Relaxed structures: Al3PAs2

A uniaxial stress strained Al3PAs2 along [100]. Positive strain is tensile. Indices refer to the conventional cell of the ordered crystal (I-4m2). On the cubic axes of the simpler crystal in which P and As aren't told apart, [100] is of the type <110>. The atoms and the rest of the lattice relaxed, so that the only stress is the imposed one.

Al3PAs2 (I-4m2), relaxed in PBE+D3(BJ) (CP2K):
{"group": "I-4m2", "cell": {"a": 3.965, "c": 16.788}, "sites": [["Al", "2b", 0, 0, 0.5], ["Al", "4e", 0, 0, 0.1709], ["As", "4f", 0, 0.5, 0.5855], ["P", "2c", 0, 0.5, 0.25]]}

Al3PAs2 (I-4m2), +0.75% uniaxial strain along [100], relaxed in LDA (VASP):
{"group": "Imm2", "cell": {"a": 3.946, "b": 3.976, "c": 16.638}, "sites": [["Al", "2a", 0, 0, 0.1704], ["Al", "2a", 0, 0, 0.4998], ["Al", "2a", 0, 0, 0.8292], ["As", "2b", 0, 0.5, 0.0855], ["As", "2b", 0, 0.5, 0.4149], ["P", "2b", 0, 0.5, 0.7502]]}

Al3PAs2 (I-4m2), +0.75% uniaxial strain along [100], relaxed in PBEsol (GPAW):
{"group": "Imm2", "cell": {"a": 3.972, "b": 4.002, "c": 16.753}, "sites": [["Al", "2a", 0, 0, 0.1705], ["Al", "2a", 0, 0, 0.4998], ["Al", "2a", 0, 0, 0.8292], ["As", "2b", 0, 0.5, 0.0856], ["As", "2b", 0, 0.5, 0.4148], ["P", "2b", 0, 0.5, 0.7502]]}

Al3PAs2 (I-4m2), +0.75% uniaxial strain along [100], relaxed in PBE+D3(BJ) (CP2K):
{"group": "Imm2", "cell": {"a": 3.964, "b": 3.994, "c": 16.726}, "sites": [["Al", "2b", 0, 0.5, 0.1707], ["Al", "2b", 0, 0.5, 0.4998], ["Al", "2b", 0, 0.5, 0.8289], ["As", "2a", 0, 0, 0.0857], ["As", "2a", 0, 0, 0.4147], ["P", "2a", 0, 0, 0.7502]]}

Al3PAs2 (I-4m2), +1.5% uniaxial strain along [100], relaxed in LDA (VASP):
{"group": "Imm2", "cell": {"a": 3.945, "b": 4.005, "c": 16.572}, "sites": [["Al", "2b", 0, 0.5, 0.1702], ["Al", "2b", 0, 0.5, 0.4996], ["Al", "2b", 0, 0.5, 0.829], ["As", "2a", 0, 0, 0.0857], ["As", "2a", 0, 0, 0.4151], ["P", "2a", 0, 0, 0.7504]]}

Al3PAs2 (I-4m2), +1.5% uniaxial strain along [100], relaxed in PBEsol (GPAW):
{"group": "Imm2", "cell": {"a": 3.971, "b": 4.032, "c": 16.687}, "sites": [["Al", "2a", 0, 0, 0.1703], ["Al", "2a", 0, 0, 0.4996], ["Al", "2a", 0, 0, 0.8289], ["As", "2b", 0, 0.5, 0.0858], ["As", "2b", 0, 0.5, 0.415], ["P", "2b", 0, 0.5, 0.7504]]}

Al3PAs2 (I-4m2), +1.5% uniaxial strain along [100], relaxed in PBE+D3(BJ) (CP2K):
{"group": "Imm2", "cell": {"a": 3.964, "b": 4.024, "c": 16.662}, "sites": [["Al", "2b", 0, 0.5, 0.1705], ["Al", "2b", 0, 0.5, 0.4996], ["Al", "2b", 0, 0.5, 0.8287], ["As", "2a", 0, 0, 0.0859], ["As", "2a", 0, 0, 0.4149], ["P", "2a", 0, 0, 0.7504]]}

Al3PAs2 (I-4m2), +2.25% uniaxial strain along [100], relaxed in LDA (VASP):
{"group": "Imm2", "cell": {"a": 3.945, "b": 4.035, "c": 16.506}, "sites": [["Al", "2b", 0, 0.5, 0.17], ["Al", "2b", 0, 0.5, 0.4994], ["Al", "2b", 0, 0.5, 0.8288], ["As", "2a", 0, 0, 0.0859], ["As", "2a", 0, 0, 0.4152], ["P", "2a", 0, 0, 0.7506]]}

Al3PAs2 (I-4m2), +2.25% uniaxial strain along [100], relaxed in PBEsol (GPAW):
{"group": "Imm2", "cell": {"a": 3.971, "b": 4.062, "c": 16.621}, "sites": [["Al", "2b", 0, 0.5, 0.1701], ["Al", "2b", 0, 0.5, 0.4994], ["Al", "2b", 0, 0.5, 0.8287], ["As", "2a", 0, 0, 0.086], ["As", "2a", 0, 0, 0.4152], ["P", "2a", 0, 0, 0.7506]]}

Al3PAs2 (I-4m2), +2.25% uniaxial strain along [100], relaxed in r2SCAN (VASP):
{"group": "Imm2", "cell": {"a": 3.966, "b": 4.056, "c": 16.622}, "sites": [["Al", "2a", 0, 0, 0.17], ["Al", "2a", 0, 0, 0.4995], ["Al", "2a", 0, 0, 0.829], ["As", "2b", 0, 0.5, 0.0858], ["As", "2b", 0, 0.5, 0.4153], ["P", "2b", 0, 0.5, 0.7505]]}

Al3PAs2 (I-4m2), +2.25% uniaxial strain along [100], relaxed in PBE+D3(BJ) (CP2K):
{"group": "Imm2", "cell": {"a": 3.964, "b": 4.054, "c": 16.597}, "sites": [["Al", "2a", 0, 0, 0.1704], ["Al", "2a", 0, 0, 0.4994], ["Al", "2a", 0, 0, 0.8285], ["As", "2b", 0, 0.5, 0.0861], ["As", "2b", 0, 0.5, 0.415], ["P", "2b", 0, 0.5, 0.7505]]}

Al3PAs2 (I-4m2), +2.25% uniaxial strain along [100], other dimensions held, relaxed in LDA (VASP):
{"group": "Imm2", "cell": {"a": 3.946, "b": 4.035, "c": 16.704}, "sites": [["Al", "2b", 0, 0.5, 0.17], ["Al", "2b", 0, 0.5, 0.4994], ["Al", "2b", 0, 0.5, 0.8289], ["As", "2a", 0, 0, 0.0859], ["As", "2a", 0, 0, 0.4152], ["P", "2a", 0, 0, 0.7505]]}

Al3PAs2 (I-4m2), +2.25% uniaxial strain along [100], other dimensions held, relaxed in PBEsol (GPAW):
{"group": "Imm2", "cell": {"a": 3.972, "b": 4.062, "c": 16.818}, "sites": [["Al", "2b", 0, 0.5, 0.1701], ["Al", "2b", 0, 0.5, 0.4994], ["Al", "2b", 0, 0.5, 0.8288], ["As", "2a", 0, 0, 0.0859], ["As", "2a", 0, 0, 0.4152], ["P", "2a", 0, 0, 0.7505]]}

Al3PAs2 (I-4m2), +2.25% uniaxial strain along [100], other dimensions held, relaxed in PBE+D3(BJ) (CP2K):
{"group": "Imm2", "cell": {"a": 3.964, "b": 4.054, "c": 16.789}, "sites": [["Al", "2b", 0, 0.5, 0.1703], ["Al", "2b", 0, 0.5, 0.4994], ["Al", "2b", 0, 0.5, 0.8286], ["As", "2a", 0, 0, 0.0861], ["As", "2a", 0, 0, 0.415], ["P", "2a", 0, 0, 0.7505]]}
